Crystal record: V2CrSi6 (C222)

The starting structure is a calculated one from the Alexandria database (agm005824760).

Structure relaxed by r2SCAN in the program VASP. Relaxed separately: PBEsol (VASP) and the machine-learned potential PET-OMat-S.

Computing times, on virtual CPUs of a shared AMD EPYC server
Method | k-points | One run
r2SCAN (VASP) | 8×8×5 | not given
r2SCAN (GPAW) | 8×8×5 | 3.7 min on 4 CPUs
PBEsol (VASP) | 8×8×5 | not given
OFR2 (VASP) | 8×8×5 | not given
revTPSS (VASP) | 8×8×5 | not given
PET-OMat-S | n/a | under 1 s on 1 CPU
One run is the wall time to compute the 9-atom cell from scratch, at fixed geometry with those k-points, plus any analysis of its bands, orbitals and charges, which differs between methods.

The properties listed below are for a state with no moment on Cr. The density of states is a broadened average over interpolated bands, and can be 20% or more from the value at the Fermi level itself.

Orthorhombic, C222 (No. 21), with a = 4.474 Å, b = 7.791 Å, c = 6.301 Å
Si 4g (0, 0.336, 0), 8l (0.254, 0.081, 0.331)
V 4k (1/4, 1/4, 0.666)
Cr 2a (0, 0, 0)

Method | Formation energy (eV/atom) | Volume per atom (Å³) | Bulk modulus (GPa) | Density of states at E_F (states/eV per atom)
r2SCAN | −0.367 | 12.20 | n/a | 0.54
PBEsol | −0.541 | 12.18 | n/a | 0.58
PET-OMat-S | −0.427 | 12.48 | 182 | n/a

It has no band gap in r2SCAN, and the states at the Fermi level are mainly V d and Cr d.

At 0 K, PET-OMat-S finds no imaginary vibration in a supercell of 72 atoms.